HfGeSiTe6 (P2)

This crystal was built from SnGeSiO6 (P2; itself made from SiO2 by substitution) by replacing Sn by Hf, then replacing O by Te.

VASP relaxed the cell in PBE, with PBE PAW potentials (Si, Ge_d, Te, Hf_pv), a 520 eV cutoff, Gaussian smearing of 0.02 eV. That geometry also served for SCAN (VASP). A copy was also relaxed with the machine-learned potential MACE-MPA-0.

Computing times, on virtual CPUs of a shared server
Method | k-points | One run
PBE (VASP) | 4×3×4 | 6.1 min on 2 CPUs
SCAN (VASP) | 4×3×4 | 8.3 min on 4 CPUs
MACE-MPA-0 | n/a | under 1 s on 1 CPU
One run is the wall time to compute the 9-atom cell from scratch, at fixed geometry with those k-points, plus any analysis of its bands, orbitals and charges, which differs between methods.

A machine-learned potential finds that this structure, once disturbed, distorts and gains at least 119 meV per atom. Spin-orbit coupling is left out of the properties listed below, though the crystal holds Te.

Property | Method and value
Band gap (eV) | PBE gives 0.07, SCAN gives 0.23
Formation energy (eV/atom) | PBE gives 0.025, MACE-MPA-0 gives −0.046
Volume per atom (Å³) | PBE gives 49.16, MACE-MPA-0 gives 54.62

The PBE gap is so narrow that the bands may be crossed or inverted. The hybrid HSE06@PBE in the program GPAW has no result, as it needs a gap in the underlying bands, and they have none.

At 0 K, MACE-MPA-0 finds a vibration that is very soft or unstable. In PBE it is unstable against its elements.

data_HfGeSiTe6
_symmetry_space_group_name_H-M 'P2'
_symmetry_Int_Tables_number 3
_cell_length_a 7.54
_cell_length_b 8.498
_cell_length_c 7.8
_cell_angle_alpha 90
_cell_angle_beta 117.72
_cell_angle_gamma 90
loop_
_atom_site_label
_atom_site_fract_x
_atom_site_fract_y
_atom_site_fract_z
Te1 0.1477 0.5009 0.805
Te2 0.3293 0.1721 0.1823
Te3 0.1669 0.8227 0.333
Si1 0 0.6713 0.5
Ge1 0.5 0.9968 0.5
Hf1 0.5 0.3404 0

Hf has 4 Te at 2.73 Å; Si has 4 Te at 2.54 to 2.56 Å; Ge has 4 Te at 2.66 to 2.67 Å.